Relaxed structures: WMo3S8

Hydrostatic pressure was applied to WMo3S8. The atoms and the lattice relaxed at each pressure.

WMo3S8 (Pmm2), at 1.5 GPa, relaxed in PBE+D3(BJ) (VASP):
{"group": "Pmm2", "cell": {"a": 3.136, "b": 11.872, "c": 5.433}, "sites": [["Mo", "1a", 0, 0, 0.3325], ["Mo", "1b", 0, 0.5, 0.6666], ["Mo", "1d", 0.5, 0.5, 0.1666], ["S", "2g", 0, 0.1324, 0.6666], ["S", "2g", 0, 0.3681, 0.3333], ["S", "2h", 0.5, 0.1324, 0.1668], ["S", "2h", 0.5, 0.3681, 0.8333], ["W", "1c", 0.5, 0, 0.8343]]}

WMo3S8 (Pmm2), at 3 GPa, relaxed in PBE+D3(BJ) (VASP):
{"group": "Pmm2", "cell": {"a": 3.124, "b": 11.718, "c": 5.412}, "sites": [["Mo", "1a", 0, 0, 0.3326], ["Mo", "1b", 0, 0.5, 0.6665], ["Mo", "1d", 0.5, 0.5, 0.1666], ["S", "2g", 0, 0.1342, 0.6665], ["S", "2g", 0, 0.3663, 0.3332], ["S", "2h", 0.5, 0.1342, 0.1669], ["S", "2h", 0.5, 0.3663, 0.8333], ["W", "1c", 0.5, 0, 0.8344]]}

WMo3S8 (Pmm2), at 4.5 GPa, relaxed in PBE+D3(BJ) (VASP):
{"group": "Pmm2", "cell": {"a": 3.113, "b": 11.596, "c": 5.392}, "sites": [["Mo", "1a", 0, 0, 0.3326], ["Mo", "1b", 0, 0.5, 0.6665], ["Mo", "1d", 0.5, 0.5, 0.1666], ["S", "2g", 0, 0.1357, 0.6665], ["S", "2g", 0, 0.3648, 0.3332], ["S", "2h", 0.5, 0.1357, 0.167], ["S", "2h", 0.5, 0.3648, 0.8333], ["W", "1c", 0.5, 0, 0.8344]]}
